Orthorhombic W2Mo4RuIr from first principles

The starting structure is that of Mo6RuIr (Pm-3), with 1/3 of the Mo replaced by W in one ordered arrangement.

r2SCAN: meta-GGA DFT (our DFT code), gave the structure
HSE06: hybrid DFT (our DFT code), at the r2SCAN geometry
PBEsol: plane-wave DFT (our DFT code), relaxed for itself
PET-OMAD-S: machine-learned potential, relaxed for itself

Computing times, on virtual CPUs of a shared AMD EPYC server
Method | k-points | One run
r2SCAN (our DFT code) | 7×7×7 | 56 s on 1 CPU
r2SCAN (GPAW) | 7×7×7 | not given
PBEsol (our DFT code) | 7×7×7 | 44 s on 1 CPU
LAK (VASP) | 7×7×7 | not given
HSE06 (our DFT code) | 6×6×6 | 57 s on 4 CPUs
PET-OMAD-S | n/a | under 1 s on 1 CPU
One run is the wall time to compute the 8-atom cell from scratch, at fixed geometry with those k-points, plus any analysis of its bands, orbitals and charges, which differs between methods.

HSE06 tends to make a metal's bands too wide and its moments too large, so a GGA is often nearer to measurement. The density of states is a broadened average over interpolated bands, and can be 20% or more from the value at the Fermi level itself.

The crystal is orthorhombic, Pmmm (No. 47), with a = 4.949 Å, b = 4.949 Å, c = 5.013 Å. Its sites are Mo 2k (0.249, 1/2, 0), 2n (0, 0.247, 1/2); Ru 1a (0, 0, 0); W 2s (1/2, 0, 0.249); Ir 1h (1/2, 1/2, 1/2).

Property | r2SCAN | HSE06 | PBEsol | PET-OMAD-S
Formation energy (eV/atom) | −0.006 | n/a | −0.016 | −0.016
Volume per atom (Å³) | 15.35 | n/a | 15.12 | 15.12
Bulk modulus (GPa) | n/a | n/a | 310 | 285
Density of states at E_F (states/eV per atom) | 1.03 | 0.81 | 1.09 | n/a
Shear modulus (GPa) | n/a | n/a | 124 | 102
Debye temperature from elasticity (K) | n/a | n/a | 397 | 360

It has no band gap in r2SCAN. It has none in HSE06 either.

At 0 K, PBEsol finds an imaginary vibration in a supercell of 144 atoms, which may only come from too few k-points.